Relaxed structures: GeSi3

Biaxial strain was applied to GeSi3 in the (010) plane. Positive strain is tensile. Indices refer to the conventional cell of the ordered crystal (Imm2). On the hexagonal axes of the simpler crystal in which Si and Ge aren't told apart, (010) is of the type {0001}. The atoms and the rest of the lattice relaxed, so that the only stress is the imposed one.

GeSi3 (Imm2), relaxed in PBEsol (GPAW):
{"group": "Imm2", "cell": {"a": 3.874, "b": 12.787, "c": 6.701}, "sites": [["Ge", "4d", 0, 0.0957, 0.6677], ["Si", "4d", 0, 0.1558, 0.3291], ["Si", "4d", 0, 0.3408, 0.3374], ["Si", "4d", 0, 0.4066, 0.6657]]}

GeSi3 (Imm2), relaxed in LDA (VASP):
{"group": "Imm2", "cell": {"a": 3.846, "b": 12.703, "c": 6.652}, "sites": [["Ge", "4d", 0, 0.0955, 0.3325], ["Si", "4d", 0, 0.156, 0.6702], ["Si", "4d", 0, 0.3413, 0.6633], ["Si", "4d", 0, 0.4066, 0.334]]}

GeSi3 (Imm2), relaxed in r2SCAN (VASP):
{"group": "Imm2", "cell": {"a": 3.868, "b": 12.785, "c": 6.694}, "sites": [["Ge", "4d", 0, 0.0957, 0.3324], ["Si", "4d", 0, 0.156, 0.6704], ["Si", "4d", 0, 0.3411, 0.663], ["Si", "4d", 0, 0.4066, 0.3341]]}

GeSi3 (Imm2), relaxed in PBE (CP2K):
{"group": "Imm2", "cell": {"a": 3.9, "b": 12.877, "c": 6.749}, "sites": [["Ge", "4d", 0, 0.0961, 0.3323], ["Si", "4d", 0, 0.1559, 0.6715], ["Si", "4d", 0, 0.3405, 0.6619], ["Si", "4d", 0, 0.4066, 0.3343]]}

GeSi3 (Imm2), +0.5% biaxial strain in the (010) plane, relaxed in PBEsol (GPAW):
{"group": "Imm2", "cell": {"a": 3.893, "b": 12.765, "c": 6.734}, "sites": [["Ge", "4d", 0, 0.096, 0.3323], ["Si", "4d", 0, 0.1556, 0.6708], ["Si", "4d", 0, 0.341, 0.6626], ["Si", "4d", 0, 0.4064, 0.3343]]}

GeSi3 (Imm2), +0.5% biaxial strain in the (010) plane, relaxed in LDA (VASP):
{"group": "Imm2", "cell": {"a": 3.865, "b": 12.682, "c": 6.685}, "sites": [["Ge", "4d", 0, 0.4043, 0.6675], ["Si", "4d", 0, 0.0936, 0.666], ["Si", "4d", 0, 0.1585, 0.3367], ["Si", "4d", 0, 0.3442, 0.3298]]}

GeSi3 (Imm2), +1% biaxial strain in the (010) plane, relaxed in PBEsol (GPAW):
{"group": "Imm2", "cell": {"a": 3.913, "b": 12.744, "c": 6.768}, "sites": [["Ge", "4d", 0, 0.0962, 0.3323], ["Si", "4d", 0, 0.1554, 0.6708], ["Si", "4d", 0, 0.3412, 0.6627], ["Si", "4d", 0, 0.4062, 0.3342]]}

GeSi3 (Imm2), +1% biaxial strain in the (010) plane, relaxed in LDA (VASP):
{"group": "Imm2", "cell": {"a": 3.884, "b": 12.662, "c": 6.718}, "sites": [["Ge", "4d", 0, 0.404, 0.3325], ["Si", "4d", 0, 0.0938, 0.334], ["Si", "4d", 0, 0.1583, 0.6633], ["Si", "4d", 0, 0.3444, 0.6701]]}

GeSi3 (Imm2), +1.5% biaxial strain in the (010) plane, relaxed in PBEsol (GPAW):
{"group": "Imm2", "cell": {"a": 3.932, "b": 12.724, "c": 6.801}, "sites": [["Ge", "4d", 0, 0.4035, 0.6677], ["Si", "4d", 0, 0.094, 0.6658], ["Si", "4d", 0, 0.1585, 0.3373], ["Si", "4d", 0, 0.3448, 0.3292]]}

GeSi3 (Imm2), +1.5% biaxial strain in the (010) plane, relaxed in LDA (VASP):
{"group": "Imm2", "cell": {"a": 3.904, "b": 12.642, "c": 6.752}, "sites": [["Ge", "4d", 0, 0.0962, 0.3325], ["Si", "4d", 0, 0.1554, 0.6701], ["Si", "4d", 0, 0.3419, 0.6634], ["Si", "4d", 0, 0.406, 0.334]]}

GeSi3 (Imm2), +1.5% biaxial strain in the (010) plane, relaxed in r2SCAN (VASP):
{"group": "Imm2", "cell": {"a": 3.926, "b": 12.735, "c": 6.794}, "sites": [["Ge", "4d", 0, 0.0963, 0.3324], ["Si", "4d", 0, 0.1555, 0.6704], ["Si", "4d", 0, 0.3416, 0.6631], ["Si", "4d", 0, 0.4061, 0.3341]]}

GeSi3 (Imm2), +1.5% biaxial strain in the (010) plane, relaxed in PBE (CP2K):
{"group": "Imm2", "cell": {"a": 3.959, "b": 12.827, "c": 6.85}, "sites": [["Ge", "4d", 0, 0.0967, 0.3323], ["Si", "4d", 0, 0.1554, 0.6715], ["Si", "4d", 0, 0.341, 0.662], ["Si", "4d", 0, 0.4061, 0.3343]]}

GeSi3 (Imm2), +1.5% biaxial strain in the (010) plane, other dimensions held, relaxed in PBEsol (GPAW):
{"group": "Imm2", "cell": {"a": 3.932, "b": 12.787, "c": 6.801}, "sites": [["Ge", "4d", 0, 0.0963, 0.6677], ["Si", "4d", 0, 0.1554, 0.3292], ["Si", "4d", 0, 0.3413, 0.3373], ["Si", "4d", 0, 0.4061, 0.6658]]}

GeSi3 (Imm2), +1.5% biaxial strain in the (010) plane, other dimensions held, relaxed in LDA (VASP):
{"group": "Imm2", "cell": {"a": 3.904, "b": 12.703, "c": 6.752}, "sites": [["Ge", "4d", 0, 0.0961, 0.3325], ["Si", "4d", 0, 0.1555, 0.6701], ["Si", "4d", 0, 0.3418, 0.6634], ["Si", "4d", 0, 0.4061, 0.334]]}
